Crystal record: ZrWS4 (P-6m2)

ZrWS4 was derived from ZrMoS4 (P-6m2; itself made from MoS2 by substitution) by replacing Mo by W.

Method
Structure relaxed by PBE+D3(BJ) in the program GPAW. Relaxed separately: LDA (our DFT code).

Computing times, on virtual CPUs of a shared Intel Xeon (Granite Rapids) server
Method | k-points | One run
PBE+D3(BJ) (GPAW) | 12×12×3 | not given
LDA (our DFT code) | 12×12×3 | 17 s on 1 CPU
r2SCAN (VASP) | 12×12×3 | not given
HSE03 (our DFT code) | 7×7×2 | 2.7 min on 1 CPU
One run is the wall time to compute the 6-atom cell from scratch, at fixed geometry with those k-points, plus any analysis of its bands, orbitals and charges, which differs between methods.

The density of states is a broadened average over interpolated bands, and can be 20% or more from the value at the Fermi level itself. The orbitals' densities at the program's own Fermi level add up to more than the PBE+D3(BJ) density of states. Two such values in three are over 10% too low, and some by half. The formation energy's elemental references include the S8 molecule.

Structure
The crystal is hexagonal, P-6m2 (No. 187), with a = 3.329 Å, c = 12.053 Å. Its sites are S 2i (2/3, 1/3, 0.3744), 2h (1/3, 2/3, 0.1353); Zr 1e (2/3, 1/3, 0); W 1d (1/3, 2/3, 1/2).

Properties
Method | Formation energy (eV/atom) | Volume per atom (Å³) | Density of states at E_F (states/eV per atom)
PBE+D3(BJ) | −1.143 | 19.28 | 0.18
LDA | n/a | 18.88 | 0.18

It has no band gap in PBE+D3(BJ), and the states at the Fermi level are mainly Zr d and S p. Local-orbital vdW-DF in the program SIESTA disagrees on the volume per atom, giving 21.79 Å³.